Relaxed structures: TiTa3Nb2C3

In TiTa3Nb2C3, every Ti atom was replaced by V, Mo or Hf. Each began in the structure of TiTa3Nb2C3, and the atoms and the lattice relaxed within its symmetry.

TiTa3Nb2C3 (P3m1), relaxed in LDA (GPAW):
{"group": "P3m1", "cell": {"a": 3.065, "c": 14.631}, "sites": [["C", "1a", 0, 0, 0.0016], ["C", "1a", 0, 0, 0.3354], ["C", "1a", 0, 0, 0.6642], ["Nb", "1b", "1/3", "2/3", 0.7488], ["Nb", "1c", "2/3", "1/3", 0.9168], ["Ta", "1b", "1/3", "2/3", 0.0858], ["Ta", "1c", "2/3", "1/3", 0.2515], ["Ta", "1c", "2/3", "1/3", 0.5798], ["Ti", "1b", "1/3", "2/3", 0.416]]}

TiTa3Nb2C3 (P3m1), relaxed in OFR2 (VASP):
{"group": "P3m1", "cell": {"a": 3.097, "c": 14.789}, "sites": [["C", "1a", 0, 0, 0.0019], ["C", "1a", 0, 0, 0.3352], ["C", "1a", 0, 0, 0.6642], ["Nb", "1b", "1/3", "2/3", 0.7495], ["Nb", "1c", "2/3", "1/3", 0.9163], ["Ta", "1b", "1/3", "2/3", 0.0866], ["Ta", "1c", "2/3", "1/3", 0.2507], ["Ta", "1c", "2/3", "1/3", 0.5793], ["Ti", "1b", "1/3", "2/3", 0.4163]]}

VTa3Nb2C3 (P3m1), relaxed in PBEsol (our DFT code):
{"group": "P3m1", "cell": {"a": 3.071, "c": 14.559}, "sites": [["C", "1a", 0, 0, 0.0029], ["C", "1a", 0, 0, 0.3423], ["C", "1a", 0, 0, 0.6593], ["Nb", "1b", "1/3", "2/3", 0.7459], ["Nb", "1c", "2/3", "1/3", 0.9163], ["Ta", "1b", "1/3", "2/3", 0.0884], ["Ta", "1c", "2/3", "1/3", 0.2561], ["Ta", "1c", "2/3", "1/3", 0.574], ["V", "1b", "1/3", "2/3", 0.4149]]}

VTa3Nb2C3 (P3m1), relaxed in LDA (GPAW):
{"group": "P3m1", "cell": {"a": 3.05, "c": 14.45}, "sites": [["C", "1a", 0, 0, 0.0026], ["C", "1a", 0, 0, 0.3423], ["C", "1a", 0, 0, 0.6595], ["Nb", "1b", "1/3", "2/3", 0.7459], ["Nb", "1c", "2/3", "1/3", 0.9162], ["Ta", "1b", "1/3", "2/3", 0.0883], ["Ta", "1c", "2/3", "1/3", 0.2562], ["Ta", "1c", "2/3", "1/3", 0.5739], ["V", "1b", "1/3", "2/3", 0.4151]]}

MoTa3Nb2C3 (P3m1), relaxed in PBEsol (our DFT code):
{"group": "P3m1", "cell": {"a": 3.093, "c": 14.608}, "sites": [["C", "1a", 0, 0, 0.0024], ["C", "1a", 0, 0, 0.338], ["C", "1a", 0, 0, 0.6616], ["Mo", "1b", "1/3", "2/3", 0.416], ["Nb", "1b", "1/3", "2/3", 0.7469], ["Nb", "1c", "2/3", "1/3", 0.917], ["Ta", "1b", "1/3", "2/3", 0.0868], ["Ta", "1c", "2/3", "1/3", 0.2539], ["Ta", "1c", "2/3", "1/3", 0.5773]]}

MoTa3Nb2C3 (P3m1), relaxed in LDA (GPAW):
{"group": "P3m1", "cell": {"a": 3.072, "c": 14.503}, "sites": [["C", "1a", 0, 0, 0.0021], ["C", "1a", 0, 0, 0.3381], ["C", "1a", 0, 0, 0.6619], ["Mo", "1b", "1/3", "2/3", 0.4161], ["Nb", "1b", "1/3", "2/3", 0.7469], ["Nb", "1c", "2/3", "1/3", 0.917], ["Ta", "1b", "1/3", "2/3", 0.0867], ["Ta", "1c", "2/3", "1/3", 0.2539], ["Ta", "1c", "2/3", "1/3", 0.5774]]}

MoTa3Nb2C3 (P3m1), relaxed in OFR2 (VASP):
{"group": "P3m1", "cell": {"a": 3.104, "c": 14.637}, "sites": [["C", "1a", 0, 0, 0.0023], ["C", "1a", 0, 0, 0.3379], ["C", "1a", 0, 0, 0.6617], ["Mo", "1b", "1/3", "2/3", 0.4168], ["Nb", "1b", "1/3", "2/3", 0.7476], ["Nb", "1c", "2/3", "1/3", 0.9164], ["Ta", "1b", "1/3", "2/3", 0.0873], ["Ta", "1c", "2/3", "1/3", 0.2532], ["Ta", "1c", "2/3", "1/3", 0.5768]]}

HfTa3Nb2C3 (P3m1), relaxed in PBEsol (our DFT code):
{"group": "P3m1", "cell": {"a": 3.118, "c": 14.952}, "sites": [["C", "1a", 0, 0, 0.0007], ["C", "1a", 0, 0, 0.327], ["C", "1a", 0, 0, 0.6694], ["Hf", "1b", "1/3", "2/3", 0.4177], ["Nb", "1b", "1/3", "2/3", 0.7522], ["Nb", "1c", "2/3", "1/3", 0.9175], ["Ta", "1b", "1/3", "2/3", 0.0829], ["Ta", "1c", "2/3", "1/3", 0.2456], ["Ta", "1c", "2/3", "1/3", 0.587]]}

HfTa3Nb2C3 (P3m1), relaxed in LDA (GPAW):
{"group": "P3m1", "cell": {"a": 3.097, "c": 14.839}, "sites": [["C", "1a", 0, 0, 0.0004], ["C", "1a", 0, 0, 0.3268], ["C", "1a", 0, 0, 0.6697], ["Hf", "1b", "1/3", "2/3", 0.4179], ["Nb", "1b", "1/3", "2/3", 0.7523], ["Nb", "1c", "2/3", "1/3", 0.9174], ["Ta", "1b", "1/3", "2/3", 0.0827], ["Ta", "1c", "2/3", "1/3", 0.2455], ["Ta", "1c", "2/3", "1/3", 0.5871]]}
